Relaxed structures: Sb4S3Se3

In Sb4S3Se3, one Se atom in 12 (5-fold site) was replaced by As or Te. All runs used one cell of 40 atoms, in which the atoms and the lattice relaxed.

As substituting for Se (5-fold site) in Sb4S3Se3 (Pmc21), 1 in 12, spin-polarized, relaxed in PBE+D3(BJ) (VASP):
40
Lattice="7.8261 0 0 0 -11.0531 -0.0039 -3.9131 -0.004 -11.3266" pbc="T T T"
Sb 0 -10.175 -11.079
Sb 3.913 -10.2 -11.057
Se 3.913 -4.26 -10.68
Se 0 -4.244 -10.684
S -1.939 -8.953 -9.898
S 1.939 -8.953 -9.898
Sb -1.947 -2.303 -9.552
Sb 1.947 -2.303 -9.552
S 0 -0.591 -8.926
S 3.913 -0.59 -8.914
Se -1.954 -5.997 -8.187
Se 1.954 -5.997 -8.187
Sb 0 -7.832 -7.466
Sb 3.913 -7.79 -7.412
S 3.913 -3.326 -7.052
S 0 -3.33 -7.036
Se -1.95 -9.791 -6.332
Se 1.95 -9.791 -6.332
Sb -1.979 -4.548 -5.865
Sb 1.979 -4.548 -5.865
Sb 3.913 -0.878 -5.395
Sb 0 -0.821 -5.357
Se 0 -6.809 -5.023
As 3.913 -6.761 -4.938
S 1.974 -2.14 -4.226
S 5.852 -2.14 -4.226
Sb 2.012 -8.706 -3.922
Sb 5.815 -8.706 -3.922
S 3.913 -10.462 -3.266
S 0 -10.481 -3.241
Se 1.957 -5.067 -2.516
Se 5.869 -5.067 -2.516
Sb 0 -3.226 -1.785
Sb 3.913 -3.234 -1.805
S 0 -7.742 -1.376
S 3.913 -7.75 -1.379
Se 1.948 -1.288 -0.673
Se 5.878 -1.288 -0.673
Sb 1.949 -6.527 -0.199
Sb 5.877 -6.527 -0.199

Te substituting for Se (5-fold site) in Sb4S3Se3 (Pmc21), 1 in 12, relaxed in PBE+D3(BJ) (VASP):
40
Lattice="7.8545 0 0 0 -11.1733 0.0068 -3.9273 0.0069 -11.3256" pbc="T T T"
Sb 0 -10.283 -11.044
Sb 3.927 -10.288 -11.034
Se 0 -4.247 -10.676
Se 3.927 -4.241 -10.667
S -1.963 -9.028 -9.898
S 1.963 -9.028 -9.898
Sb -1.96 -2.296 -9.563
Sb 1.96 -2.296 -9.563
S 0 -0.571 -8.931
S 3.927 -0.579 -8.919
Se -1.946 -6.091 -8.175
Se 1.946 -6.091 -8.175
Sb 3.927 -7.897 -7.495
Sb 0 -7.935 -7.413
S 3.927 -3.37 -7.055
S 0 -3.314 -7.115
Se -1.967 -9.892 -6.3
Se 1.967 -9.892 -6.3
Sb -1.938 -4.537 -5.901
Sb 1.938 -4.537 -5.901
Sb 0 -0.881 -5.417
Sb 3.927 -0.874 -5.392
Se 0 -6.94 -4.971
Te 3.927 -6.82 -4.865
S 1.967 -2.154 -4.263
S 5.888 -2.154 -4.263
Sb 1.922 -8.933 -3.842
Sb 5.932 -8.933 -3.842
S 0 -10.692 -3.225
S 3.927 -10.62 -3.237
Se 1.95 -5.066 -2.493
Se 5.905 -5.066 -2.493
Sb 0 -3.221 -1.773
Sb 3.927 -3.242 -1.788
S 0 -7.807 -1.369
S 3.927 -7.799 -1.356
Se 1.967 -1.281 -0.668
Se 5.888 -1.281 -0.668
Sb 1.961 -6.574 -0.212
Sb 5.894 -6.574 -0.212
